Computed properties of TiIr5 (Cmmm)

The starting structure is a calculated one from the Alexandria database (agm002244935).

Method
We optimised the atoms and lattice with plane-wave r2SCAN in VASP, keeping the symmetry. For comparison we relaxed it with PBEsol (GPAW) and the machine-learned potential SevenNet-0.

Computing times, on virtual CPUs of a shared Intel Xeon server
Method | k-points | One run
r2SCAN (VASP) | 10×10×10 | not given
r2SCAN (GPAW) | 10×10×10 | 6.7 min on 8 CPUs
PBEsol (GPAW) | 10×10×10 | 4.7 min on 4 CPUs
r2SCAN-L (VASP) | 10×10×10 | not given
SevenNet-0 | n/a | under 1 s on 1 CPU
One run is the wall time to compute the 6-atom cell from scratch, at fixed geometry with those k-points, plus any analysis of its bands, orbitals and charges, which differs between methods.

The density of states is a broadened average over interpolated bands, and can be 20% or more from the value at the Fermi level itself.

Structure
The crystal is orthorhombic (Cmmm). Its primitive cell in POSCAR format:
TiIr5
1.0
1.9236 -5.813 0
1.9236 5.813 0
0 0 3.8516
Ti Ir
1 5
Direct
0 0 0
0.5 0.5 0.5
0.6641 0.3359 0
0.3359 0.6641 0
0.8323 0.1677 0.5
0.1677 0.8323 0.5

Properties
Method | Formation energy (eV/atom) | Volume per atom (Å³) | Bulk modulus (GPa) | Density of states within 0.4 eV of E_F (states/eV per atom)
r2SCAN | −0.501 | 14.36 | n/a | 0.78
PBEsol | −0.449 | 14.08 | n/a | 0.80
SevenNet-0 | −0.481 | 14.61 | 287 | n/a

It has no band gap in r2SCAN, and the states at the Fermi level are mainly Ir d.

Stability
At 0 K, SevenNet-0 finds it unstable, with imaginary vibration at the zone centre (down to 33i cm⁻¹).